Relaxed structures: CaSnO3

The crystal structure of CaSnO3 was changed from R-3 to Imma or Cmcm. The composition was held, and the atoms and the lattice relaxed within each structure's symmetry.

CaSnO3 (R-3), relaxed in PBEsol+D3 (SIESTA):
{"group": "R-3", "cell": {"a": 5.542, "c": 15.158}, "sites": [["Ca", "6c", 0, 0, 0.1369], ["O", "18f", 0.0231, 0.6339, 0.922], ["Sn", "6c", 0, 0, 0.3476]]}

CaSnO3 (Imma), relaxed in r2SCAN (VASP):
{"group": "Imma", "cell": {"a": 5.649, "b": 7.932, "c": 5.624}, "sites": [["Ca", "4e", 0, 0.25, 0.4787], ["O", "4e", 0, 0.25, 0.8916], ["O", "8g", 0.25, 0.0613, 0.25], ["Sn", "4a", 0, 0, 0]]}

CaSnO3 (Cmcm), relaxed in r2SCAN (VASP):
{"group": "Cmcm", "cell": {"a": 3.131, "b": 10.377, "c": 7.547}, "sites": [["Ca", "4c", 0, 0.2568, 0.75], ["O", "4c", 0, 0.0779, 0.25], ["O", "8f", 0, 0.3698, 0.0558], ["Sn", "4a", 0, 0, 0]]}

CaSnO3 (Cmcm), relaxed in PBEsol+D3 (SIESTA):
{"group": "Cmcm", "cell": {"a": 3.139, "b": 10.301, "c": 7.546}, "sites": [["Ca", "4c", 0, 0.2569, 0.75], ["O", "4c", 0, 0.0819, 0.25], ["O", "8f", 0, 0.366, 0.0559], ["Sn", "4a", 0, 0, 0]]}
